Relaxed structures: Rh4CuZnGa2

In Rh4CuZnGa2, one Ga atom in 8 (site 2 of 2) was replaced by In, Sn or Pb. All runs used one cell of 32 atoms, in which the atoms and the lattice relaxed.

Rh4CuZnGa2 (P4/mmm), relaxed in r2SCAN+SOC:
{"group": "P4/mmm", "cell": {"a": 4.212, "c": 5.954}, "sites": [["Cu", "1a", 0, 0, 0], ["Ga", "1b", 0, 0, 0.5], ["Ga", "1c", 0.5, 0.5, 0], ["Rh", "4i", 0, 0.5, 0.2492], ["Zn", "1d", 0.5, 0.5, 0.5]]}

In substituting for Ga (site 2 of 2) in Rh4CuZnGa2 (P4/mmm), 1 in 8, relaxed in r2SCAN:
{"group": "I4/mmm", "cell": {"a": 8.459, "c": 11.985}, "sites": [["Cu", "8h", 0.2488, 0.2488, 0.5], ["Ga", "2a", 0, 0, 0], ["Ga", "4c", 0, 0.5, 0], ["Ga", "8f", 0.25, 0.25, 0.25], ["In", "2b", 0, 0, 0.5], ["Rh", "16n", 0, 0.2488, 0.124], ["Rh", "16n", 0, 0.2569, 0.3717], ["Zn", "4d", 0, 0.5, 0.25], ["Zn", "4e", 0, 0, 0.2504]]}

In substituting for Ga (site 2 of 2) in Rh4CuZnGa2 (P4/mmm), 1 in 8, relaxed in PBEsol:
{"group": "I4/mmm", "cell": {"a": 8.43, "c": 11.937}, "sites": [["Cu", "8h", 0.2488, 0.2488, 0.5], ["Ga", "2a", 0, 0, 0], ["Ga", "4c", 0, 0.5, 0], ["Ga", "8f", 0.25, 0.25, 0.25], ["In", "2b", 0, 0, 0.5], ["Rh", "16n", 0, 0.2488, 0.1239], ["Rh", "16n", 0, 0.2569, 0.3718], ["Zn", "4d", 0, 0.5, 0.25], ["Zn", "4e", 0, 0, 0.2505]]}

Sn substituting for Ga (site 2 of 2) in Rh4CuZnGa2 (P4/mmm), 1 in 8, relaxed in r2SCAN:
{"group": "I4/mmm", "cell": {"a": 8.459, "c": 11.982}, "sites": [["Cu", "8h", 0.2495, 0.2495, 0], ["Ga", "2a", 0, 0, 0], ["Ga", "4c", 0, 0.5, 0], ["Ga", "8f", 0.25, 0.25, 0.25], ["Rh", "16n", 0, 0.2498, 0.1244], ["Rh", "16n", 0, 0.2546, 0.3727], ["Sn", "2b", 0, 0, 0.5], ["Zn", "4d", 0, 0.5, 0.25], ["Zn", "4e", 0, 0, 0.2483]]}

Sn substituting for Ga (site 2 of 2) in Rh4CuZnGa2 (P4/mmm), 1 in 8, relaxed in PBEsol:
{"group": "I4/mmm", "cell": {"a": 8.429, "c": 11.937}, "sites": [["Cu", "8h", 0.2496, 0.2496, 0], ["Ga", "2a", 0, 0, 0], ["Ga", "4c", 0, 0.5, 0], ["Ga", "8f", 0.25, 0.25, 0.25], ["Rh", "16n", 0, 0.2498, 0.1243], ["Rh", "16n", 0, 0.2546, 0.3727], ["Sn", "2b", 0, 0, 0.5], ["Zn", "4d", 0, 0.5, 0.25], ["Zn", "4e", 0, 0, 0.2484]]}

Pb substituting for Ga (site 2 of 2) in Rh4CuZnGa2 (P4/mmm), 1 in 8, relaxed in r2SCAN:
{"group": "I4/mmm", "cell": {"a": 8.478, "c": 12.02}, "sites": [["Cu", "8h", 0.249, 0.249, 0], ["Ga", "2a", 0, 0, 0], ["Ga", "4c", 0, 0.5, 0], ["Ga", "8f", 0.25, 0.25, 0.25], ["Pb", "2b", 0, 0, 0.5], ["Rh", "16n", 0, 0.2494, 0.1242], ["Rh", "16n", 0, 0.2573, 0.3711], ["Zn", "4d", 0, 0.5, 0.25], ["Zn", "4e", 0, 0, 0.2474]]}

Pb substituting for Ga (site 2 of 2) in Rh4CuZnGa2 (P4/mmm), 1 in 8, relaxed in PBEsol:
{"group": "I4/mmm", "cell": {"a": 8.447, "c": 11.972}, "sites": [["Cu", "8h", 0.2492, 0.2492, 0], ["Ga", "2a", 0, 0, 0], ["Ga", "4c", 0, 0.5, 0], ["Ga", "8f", 0.25, 0.25, 0.25], ["Pb", "2b", 0, 0, 0.5], ["Rh", "16n", 0, 0.2494, 0.1241], ["Rh", "16n", 0, 0.2573, 0.3713], ["Zn", "4d", 0, 0.5, 0.25], ["Zn", "4e", 0, 0, 0.2476]]}

Pb substituting for Ga (site 2 of 2) in Rh4CuZnGa2 (P4/mmm), 1 in 8, relaxed in r2SCAN+SOC:
{"group": "I4/mmm", "cell": {"a": 8.476, "c": 12.021}, "sites": [["Cu", "8h", 0.249, 0.249, 0], ["Ga", "2a", 0, 0, 0], ["Ga", "4c", 0, 0.5, 0], ["Ga", "8f", 0.25, 0.25, 0.25], ["Pb", "2b", 0, 0, 0.5], ["Rh", "16n", 0, 0.2494, 0.1242], ["Rh", "16n", 0, 0.2571, 0.3712], ["Zn", "4d", 0, 0.5, 0.25], ["Zn", "4e", 0, 0, 0.2474]]}
